Relaxed structures: LaHI2

In LaHI2, a fraction x of the La atoms was replaced by Sc. Every composition used one cell of 16 atoms with 4 of these sites, and the atoms and the lattice relaxed.

LaHI2 (Cmcm), relaxed in HSE06+D3 (VASP):
{"group": "Cmcm", "cell": {"a": 4.211, "b": 7.294, "c": 15.892}, "sites": [["H", "4c", 0, 0.3334, 0.25], ["I", "8f", 0, 0.3333, 0.6138], ["La", "4c", 0, 0.0001, 0.25]]}

LaHI2 (started in Cmcm), relaxed in rVV10 (our DFT code):
{"group": "P6_3/mmc", "cell": {"a": 4.245, "c": 15.469}, "sites": [["H", "2d", "1/3", "2/3", 0.75], ["I", "4f", "1/3", "2/3", 0.107], ["La", "2b", 0, 0, 0.25]]}

LaHI2 (started in Cmcm), relaxed in r2SCAN+D3(BJ) (our DFT code):
{"group": "P6_3/mmc", "cell": {"a": 4.219, "c": 15.611}, "sites": [["H", "2d", "1/3", "2/3", 0.75], ["I", "4f", "1/3", "2/3", 0.1103], ["La", "2b", 0, 0, 0.25]]}

La3ScH4I8 (Imm2), relaxed in rVV10 (our DFT code):
{"group": "Imm2", "cell": {"a": 4.151, "b": 30.822, "c": 7.181}, "sites": [["H", "2a", 0, 0, 0.6457], ["H", "2b", 0, 0.5, 0.701], ["H", "4d", 0, 0.25, 0.3326], ["I", "4d", 0, 0.0677, 0.3478], ["I", "4d", 0, 0.1773, 0.6655], ["I", "4d", 0, 0.3234, 0.666], ["I", "4d", 0, 0.4312, 0.3161], ["La", "2a", 0, 0, 0.0031], ["La", "4d", 0, 0.2498, 0.9992], ["Sc", "2b", 0, 0.5, 0.996]]}

La3ScH4I8 (Imm2), relaxed in r2SCAN+D3(BJ) (our DFT code):
{"group": "Imm2", "cell": {"a": 4.123, "b": 31.052, "c": 7.132}, "sites": [["H", "2a", 0, 0, 0.3524], ["H", "2b", 0, 0.5, 0.3001], ["H", "4d", 0, 0.25, 0.6674], ["I", "4d", 0, 0.066, 0.6518], ["I", "4d", 0, 0.1788, 0.3344], ["I", "4d", 0, 0.3217, 0.334], ["I", "4d", 0, 0.4327, 0.6845], ["La", "2a", 0, 0, 0.9974], ["La", "4d", 0, 0.2499, 0.0008], ["Sc", "2b", 0, 0.5, 0.004]]}

LaScH2I4 (C2/m), relaxed in r2SCAN+D3(BJ) (our DFT code):
{"group": "C2/m", "cell": {"a": 31.662, "b": 4.01, "c": 6.959, "beta": 102.62}, "sites": [["H", "4i", 0.125, 0.5, 0.9781], ["H", "4i", 0.125, 0, 0.4238], ["I", "4i", 0.0557, 0, 0.7371], ["I", "4i", 0.0578, 0.5, 0.2093], ["I", "4i", 0.1927, 0.5, 0.3444], ["I", "4i", 0.1937, 0, 0.875], ["La", "4i", 0.1249, 0.5, 0.6208], ["Sc", "4i", 0.1251, 0, 0.1262]]}

LaSc3H4I8 (Imm2), relaxed in rVV10 (our DFT code):
{"group": "Imm2", "cell": {"a": 3.935, "b": 30.54, "c": 6.836}, "sites": [["H", "2a", 0, 0, 0.3572], ["H", "2b", 0, 0.5, 0.2981], ["H", "4d", 0, 0.2499, 0.6673], ["I", "4d", 0, 0.0706, 0.6543], ["I", "4d", 0, 0.1845, 0.3349], ["I", "4d", 0, 0.3162, 0.3349], ["I", "4d", 0, 0.4277, 0.68], ["La", "2a", 0, 0, 0.997], ["Sc", "2b", 0, 0.5, 0.0008], ["Sc", "4d", 0, 0.2499, 0.002]]}

LaSc3H4I8 (Imm2), relaxed in r2SCAN+D3(BJ) (our DFT code):
{"group": "Imm2", "cell": {"a": 3.901, "b": 30.665, "c": 6.781}, "sites": [["H", "2a", 0, 0, 0.3557], ["H", "2b", 0, 0.5, 0.2993], ["H", "4d", 0, 0.25, 0.667], ["I", "4d", 0, 0.069, 0.654], ["I", "4d", 0, 0.1856, 0.335], ["I", "4d", 0, 0.3148, 0.3349], ["I", "4d", 0, 0.4291, 0.6804], ["La", "2a", 0, 0, 0.9973], ["Sc", "2b", 0, 0.5, 0.0009], ["Sc", "4d", 0, 0.2499, 0.0021]]}

ScHI2 (Cmcm), relaxed in HSE06+D3 (VASP):
{"group": "Cmcm", "cell": {"a": 3.791, "b": 6.56, "c": 15.52}, "sites": [["H", "4c", 0, 0.3335, 0.25], ["I", "8f", 0, 0.3329, 0.6209], ["Sc", "4c", 0, 0.0005, 0.25]]}

ScHI2 (Cmcm), relaxed in rVV10 (our DFT code):
{"group": "Cmcm", "cell": {"a": 3.837, "b": 6.643, "c": 15.16}, "sites": [["H", "4c", 0, 0.3331, 0.25], ["I", "8f", 0, 0.3335, 0.6153], ["Sc", "4c", 0, 0.0001, 0.75]]}

ScHI2 (Cmcm), relaxed in r2SCAN+D3(BJ) (our DFT code):
{"group": "Cmcm", "cell": {"a": 3.801, "b": 6.582, "c": 15.197}, "sites": [["H", "4c", 0, 0.3333, 0.25], ["I", "8f", 0, 0.3333, 0.6177], ["Sc", "4c", 0, 0, 0.25]]}
